ScNbSb2Cl2 (P-6m2)

This crystal was derived from BiTaAs2Cl2 (P-6m2; itself made from MoSe2 by substitution) by replacing Ta by Nb, then replacing Bi by Sc, then replacing As by Sb.

The geometry is from PBE+D3(BJ) (VASP, 450 eV cutoff) under symmetry constraints.

Computing times, on virtual CPUs of a shared server
Method | k-points | One run
PBE+D3(BJ) (VASP) | 14×14×3 | 2.5 min on 1 CPU
MS2 (VASP) | 14×14×3 | 14 min on 1 CPU
One run is the wall time to compute the 6-atom cell from scratch, at fixed geometry with those k-points, plus any analysis of its bands, orbitals and charges, which differs between methods.

The density of states is a broadened average over interpolated bands, and can be 20% or more from the value at the Fermi level itself.

The crystal is hexagonal (P-6m2). Its primitive cell in extended XYZ format, in Å:
6
Lattice="3.2258 0 0 -1.6129 2.7936 0 0 0 14.7666" pbc="T T T"
Cl 1.613 0.931 1.741
Cl 1.613 0.931 13.025
Sb 0 1.862 9.784
Sb 0 1.862 4.983
Nb 0 1.862 0
Sc 1.613 0.931 7.383

Property | PBE+D3(BJ)
Formation energy (eV/atom) | −0.652
Volume per atom (Å³) | 22.18
Density of states at E_F (states/eV per atom) | 0.76

It has no band gap in PBE+D3(BJ), and the states at the Fermi level are mainly Sc d and Nb d.